Relaxed structures: LuTaO4

In LuTaO4, one Lu atom in 4 was replaced by In or Bi. All runs used one cell of 24 atoms, in which the atoms and the lattice relaxed.

In substituting for Lu in LuTaO4 (C2/c), 1 in 4, relaxed in HSE06 (our DFT code):
24
Lattice="-0.1597 -5.4481 -3.7719 -0.1597 5.4481 -3.7719 6.9013 0 0.0246" pbc="T T T"
O 4.061 -0.337 -6.689
Ta 2.309 1.104 -6.592
O 0.556 -0.337 -6.495
O 2.067 -2.263 -5.048
O 5.525 3.145 -4.998
O 2.441 0.382 -4.765
Lu 4.105 -1.437 -4.69
Ta 0.65 -1.111 -4.71
Lu 0.672 4.011 -4.721
O 5.788 0.338 -4.593
O 6.153 -2.303 -4.389
O 2.71 3.185 -4.363
O 0.449 2.252 -3.154
O 3.863 -3.162 -3.141
O 0.748 -0.381 -2.935
Lu 5.919 -3.999 -2.807
Ta 5.919 1.092 -2.807
In 2.468 1.505 -2.82
O 4.188 -0.381 -2.704
O 1.074 -3.162 -2.499
O 4.488 2.252 -2.486
O 6.05 0.338 -1.021
Ta 4.287 -1.111 -0.929
O 2.495 0.382 -0.874

In substituting for Lu in LuTaO4 (C2/c), 1 in 4, relaxed in PBEsol (our DFT code):
24
Lattice="-0.1506 -5.4093 -3.7611 -0.1506 5.4093 -3.7611 6.8794 0 0.0088" pbc="T T T"
O 4.08 -0.329 -6.677
Ta 2.316 1.107 -6.579
O 0.553 -0.329 -6.48
O 2.082 -2.273 -5.031
O 5.526 3.104 -5.007
O 2.457 0.359 -4.766
Lu 4.106 -1.421 -4.686
Ta 0.661 -1.113 -4.7
Lu 0.677 3.988 -4.71
O 5.766 0.329 -4.594
O 6.136 -2.305 -4.38
O 2.701 3.136 -4.365
O 3.869 -3.119 -3.144
O 0.452 2.272 -3.149
O 0.776 -0.36 -2.928
Lu 5.907 -3.98 -2.813
Ta 5.907 1.1 -2.813
In 2.467 1.468 -2.818
O 4.157 -0.36 -2.708
O 1.065 -3.119 -2.491
O 4.481 2.272 -2.486
O 6.047 0.329 -1.032
Ta 4.273 -1.113 -0.935
O 2.477 0.359 -0.869

In substituting for Lu in LuTaO4 (C2/c), 1 in 4, relaxed in r2SCAN (our DFT code):
24
Lattice="-0.1511 -5.428 -3.7646 -0.1511 5.428 -3.7646 6.911 0 0.0084" pbc="T T T"
O 4.106 -0.337 -6.694
Ta 2.327 1.121 -6.585
O 0.548 -0.337 -6.476
O 2.091 -2.276 -5.039
O 5.551 3.122 -5.008
O 2.478 0.371 -4.779
Lu 4.123 -1.422 -4.692
Ta 0.666 -1.128 -4.704
Lu 0.682 4.006 -4.713
O 5.786 0.337 -4.587
O 6.165 -2.306 -4.388
O 2.714 3.152 -4.366
O 3.886 -3.136 -3.143
O 0.459 2.269 -3.148
O 0.795 -0.367 -2.94
Lu 5.934 -3.998 -2.816
Ta 5.934 1.116 -2.816
In 2.478 1.465 -2.82
O 4.162 -0.367 -2.701
O 1.071 -3.136 -2.497
O 4.497 2.269 -2.492
O 6.082 0.337 -1.045
Ta 4.29 -1.128 -0.937
O 2.479 0.371 -0.862

In substituting for Lu in LuTaO4 (C2/c), 1 in 4, relaxed in BEEF-vdW (VASP):
24
Lattice="-0.1563 -5.5273 -3.8037 -0.1563 5.5273 -3.8037 7.0112 0 0.014" pbc="T T T"
O 4.177 -0.355 -6.768
Ta 2.356 1.149 -6.651
O 0.535 -0.355 -6.534
O 2.117 -2.297 -5.081
O 5.629 3.195 -5.057
Ta 0.669 -1.155 -4.754
O 2.527 0.387 -4.838
Lu 0.689 4.085 -4.763
Lu 4.179 -1.442 -4.735
O 5.851 0.356 -4.621
O 6.25 -2.332 -4.428
O 2.75 3.23 -4.418
O 3.939 -3.211 -3.175
O 0.46 2.297 -3.179
O 0.812 -0.389 -2.98
Lu 6.018 -4.075 -2.841
Ta 6.018 1.14 -2.841
In 2.512 1.487 -2.848
O 4.212 -0.389 -2.715
O 1.085 -3.211 -2.52
O 4.564 2.297 -2.516
O 6.184 0.356 -1.06
Ta 4.355 -1.155 -0.941
O 2.497 0.387 -0.857

Bi substituting for Lu in LuTaO4 (C2/c), 1 in 4, relaxed in HSE06 (our DFT code):
24
Lattice="-0.1833 -5.4769 -3.8411 -0.1833 5.4769 -3.8411 6.9589 0 0.0655" pbc="T T T"
O 4.126 -0.359 -6.797
Ta 2.289 1.103 -6.697
O 0.451 -0.359 -6.598
O 2.039 -2.271 -5.088
O 5.523 3.183 -5.096
O 2.423 0.295 -4.95
Ta 0.606 -1.093 -4.81
Lu 0.626 4.03 -4.804
Lu 4.135 -1.447 -4.749
O 5.789 0.359 -4.634
O 2.722 3.206 -4.466
O 6.197 -2.294 -4.392
O 0.34 2.325 -3.253
O 3.876 -3.201 -3.202
O 0.692 -0.369 -3.008
Bi 2.472 1.531 -2.856
Lu 5.952 -4.026 -2.823
Ta 5.952 1.074 -2.823
O 4.253 -0.369 -2.704
O 1.068 -3.201 -2.511
O 4.604 2.325 -2.46
O 6.114 0.359 -1.013
Ta 4.338 -1.093 -0.903
O 2.521 0.295 -0.762

Bi substituting for Lu in LuTaO4 (C2/c), 1 in 4, relaxed in PBEsol (our DFT code):
24
Lattice="-0.1724 -5.4465 -3.825 -0.1724 5.4465 -3.825 6.9323 0 0.0466" pbc="T T T"
O 4.135 -0.35 -6.772
Ta 2.298 1.108 -6.676
O 0.461 -0.35 -6.58
O 5.525 3.148 -5.099
O 2.056 -2.274 -5.05
O 2.44 0.283 -4.931
Ta 0.617 -1.096 -4.794
Lu 0.635 4.012 -4.785
Lu 4.133 -1.434 -4.742
O 5.77 0.353 -4.639
O 2.712 3.172 -4.478
O 6.176 -2.299 -4.382
O 3.882 -3.168 -3.206
O 0.349 2.339 -3.238
O 0.708 -0.36 -2.99
Bi 2.47 1.496 -2.851
Lu 5.936 -4.009 -2.828
Ta 5.936 1.075 -2.828
O 4.233 -0.36 -2.713
O 1.059 -3.168 -2.497
O 4.592 2.339 -2.465
O 6.103 0.353 -1.017
Ta 4.324 -1.096 -0.909
O 2.501 0.283 -0.772

Bi substituting for Lu in LuTaO4 (C2/c), 1 in 4, relaxed in r2SCAN (our DFT code):
24
Lattice="-0.1738 -5.4696 -3.8285 -0.1738 5.4696 -3.8285 6.9709 0 0.0475" pbc="T T T"
O 4.169 -0.361 -6.789
Ta 2.31 1.125 -6.682
O 0.451 -0.361 -6.575
O 2.065 -2.277 -5.058
O 5.555 3.169 -5.098
O 2.46 0.293 -4.947
Ta 0.619 -1.112 -4.797
Lu 0.638 4.034 -4.789
Lu 4.156 -1.435 -4.747
O 5.792 0.363 -4.632
O 2.728 3.193 -4.478
O 6.209 -2.301 -4.39
O 3.902 -3.188 -3.204
O 0.353 2.339 -3.238
O 0.716 -0.369 -3.003
Bi 2.484 1.504 -2.854
Lu 5.969 -4.031 -2.83
Ta 5.969 1.09 -2.83
O 4.252 -0.369 -2.704
O 1.065 -3.188 -2.503
O 4.615 2.339 -2.469
O 6.147 0.363 -1.028
Ta 4.348 -1.112 -0.91
O 2.507 0.293 -0.76

Bi substituting for Lu in LuTaO4 (C2/c), 1 in 4, relaxed in BEEF-vdW (VASP):
24
Lattice="-0.1713 -5.5674 -3.8591 -0.1713 5.5674 -3.8591 7.0906 0 0.0378" pbc="T T T"
O 4.282 -0.385 -6.872
Ta 2.359 1.171 -6.739
O 0.437 -0.385 -6.607
O 2.112 -2.302 -5.092
O 5.661 3.24 -5.149
O 2.544 0.313 -5.009
Lu 4.237 -1.449 -4.799
Ta 0.64 -1.155 -4.832
Lu 0.653 4.118 -4.82
O 5.867 0.382 -4.66
O 2.777 3.266 -4.527
O 6.32 -2.328 -4.433
O 0.363 2.368 -3.262
O 3.98 -3.258 -3.233
O 0.768 -0.379 -3.043
Lu 6.076 -4.12 -2.861
Ta 6.076 1.131 -2.861
Bi 2.53 1.501 -2.88
O 4.293 -0.379 -2.718
O 1.081 -3.258 -2.527
O 4.698 2.368 -2.498
O 6.285 0.382 -1.063
Ta 4.421 -1.155 -0.928
O 2.517 0.313 -0.751
